Relaxed structures: V3W6Cr2

Films of V3W6Cr2 with (110) faces were cut to different thicknesses. Each has the bulk's composition, and bare surfaces. Indices refer to the conventional cell of the ordered crystal (C2/m). The in-plane lattice was held at the bulk's, and all atoms relaxed.

V3W6Cr2 (C2/m), relaxed in PBEsol:
{"group": "C2/m", "cell": {"a": 27.321, "b": 4.293, "c": 2.667, "beta": 93.65}, "sites": [["Cr", "4i", 0.0411, 0.5, 0.3694], ["V", "2a", 0, 0, 0], ["V", "4i", 0.1794, 0, 0.4567], ["W", "4i", 0.0865, 0, 0.7259], ["W", "4i", 0.1334, 0.5, 0.0995], ["W", "4i", 0.2265, 0.5, 0.8179]]}

The (110) surface of V3W6Cr2 (C2/m), 4.2 Å film, relaxed in r2SCAN:
11
Lattice="2.6845 -0.0014 0 -0.8824 13.8726 0 0 0 16.8925" pbc="T T F"
Cr 1.061 0.858 7.096
W 0.096 3.23 7.175
W 1.803 5.731 7.367
V 0.868 8.246 7.649
W -0.017 10.816 7.793
V 1.802 13.2 8.446
W 1.82 1.713 9.1
V 0.935 4.283 9.243
W 0 6.797 9.525
W 1.707 9.298 9.718
Cr 0.742 11.671 9.796

The (110) surface of V3W6Cr2 (C2/m), 4.2 Å film, relaxed in PBEsol:
11
Lattice="2.6667 0 0 -0.8692 13.8008 0 0 0 16.8925" pbc="T T F"
Cr 1.039 0.849 7.108
W 0.092 3.209 7.178
W 1.794 5.701 7.37
V 0.868 8.203 7.652
W -0.014 10.749 7.784
V 1.797 13.133 8.446
W 1.811 1.716 9.109
V 0.929 4.262 9.241
W 0.004 6.764 9.522
W 1.706 9.257 9.714
Cr 0.759 11.616 9.785

The (110) surface of V3W6Cr2 (C2/m), 8.5 Å film, relaxed in r2SCAN:
22
Lattice="2.6845 -0.0014 0 -0.8824 13.8726 0 0 0 21.1338" pbc="T T F"
Cr 0.923 0.876 6.857
W 0.093 3.27 6.973
W 1.811 5.788 7.267
V 0.922 8.29 7.634
W 0.046 10.823 8.015
V 1.796 13.171 8.542
W 1.76 1.698 8.919
V 0.906 4.202 9.201
W 0.01 6.711 9.557
W 1.795 9.221 9.885
Cr 0.899 11.715 10.299
Cr 0.904 0.143 10.835
W 0.008 2.637 11.249
W 1.794 5.146 11.576
V 0.898 7.655 11.933
W 0.044 10.16 12.215
V 1.81 12.557 12.592
W 1.757 1.035 13.119
V 0.881 3.567 13.5
W -0.008 6.07 13.867
W 1.71 8.587 14.161
Cr 0.88 10.982 14.276

The (110) surface of V3W6Cr2 (C2/m), 8.5 Å film, relaxed in PBEsol:
22
Lattice="2.6667 0 0 -0.8692 13.8008 0 0 0 21.1338" pbc="T T F"
Cr 0.919 0.852 6.877
W 0.09 3.243 6.987
W 1.793 5.748 7.28
V 0.912 8.242 7.653
W 0.049 10.767 8.026
V 1.792 13.101 8.548
W 1.753 1.686 8.932
V 0.903 4.181 9.208
W 0.013 6.674 9.563
W 1.787 9.175 9.891
Cr 0.9 11.661 10.302
Cr 0.897 0.137 10.832
W 0.01 2.622 11.243
W 1.784 5.123 11.57
V 0.894 7.617 11.926
W 0.044 10.112 12.202
V 1.803 12.497 12.586
W 1.748 1.03 13.108
V 0.886 3.555 13.481
W 0.005 6.05 13.854
W 1.708 8.554 14.147
Cr 0.878 10.945 14.257

The (110) surface of V3W6Cr2 (C2/m), 12.7 Å film, relaxed in r2SCAN:
33
Lattice="2.6845 -0.0014 0 -0.8824 13.8726 0 0 0 25.375" pbc="T T F"
Cr 0.928 0.871 6.822
W 0.102 3.265 6.935
W 1.816 5.797 7.243
V 0.905 8.293 7.635
W 0.031 10.811 8.041
V 1.796 13.151 8.539
W 1.767 1.682 8.88
V 0.914 4.194 9.164
W 0.014 6.717 9.537
W 1.794 9.237 9.926
Cr 0.883 11.719 10.358
Cr 0.898 0.112 10.801
W 0.026 2.626 11.189
W 1.799 5.134 11.521
V 0.909 7.657 11.894
W 0.025 10.177 12.27
V 1.803 12.529 12.688
W 1.778 1.009 13.105
V 0.895 3.529 13.481
W 0.004 6.052 13.854
W 1.777 8.56 14.186
Cr 0.906 11.074 14.574
Cr 0.038 13.339 15.017
W 0.01 1.949 15.449
W 1.79 4.469 15.838
V 0.89 6.992 16.211
W 0.037 9.504 16.495
V 1.81 11.906 16.836
W 1.773 0.375 17.334
V 0.899 2.893 17.74
W -0.012 5.389 18.132
W 1.701 7.921 18.44
Cr 0.876 10.315 18.553

The (110) surface of V3W6Cr2 (C2/m), 12.7 Å film, relaxed in PBEsol:
33
Lattice="2.6667 0 0 -0.8692 13.8008 0 0 0 25.375" pbc="T T F"
Cr 0.927 0.846 6.854
W 0.098 3.242 6.958
W 1.799 5.76 7.263
V 0.896 8.249 7.66
W 0.037 10.76 8.061
V 1.791 13.085 8.556
W 1.76 1.674 8.902
V 0.91 4.176 9.178
W 0.018 6.683 9.55
W 1.784 9.192 9.937
Cr 0.885 11.664 10.368
Cr 0.889 0.11 10.811
W 0.026 2.613 11.194
W 1.788 5.108 11.525
V 0.904 7.617 11.894
W 0.027 10.124 12.27
V 1.797 12.465 12.688
W 1.77 1.006 13.105
V 0.894 3.512 13.481
W 0.01 6.021 13.85
W 1.772 8.517 14.181
Cr 0.908 11.02 14.564
Cr 0.043 13.267 15.007
W 0.014 1.938 15.438
W 1.78 4.447 15.826
V 0.887 6.954 16.197
W 0.037 9.456 16.473
V 1.804 11.845 16.819
W 1.76 0.369 17.314
V 0.902 2.88 17.715
W -0.001 5.369 18.112
W 1.699 7.887 18.417
Cr 0.871 10.283 18.521
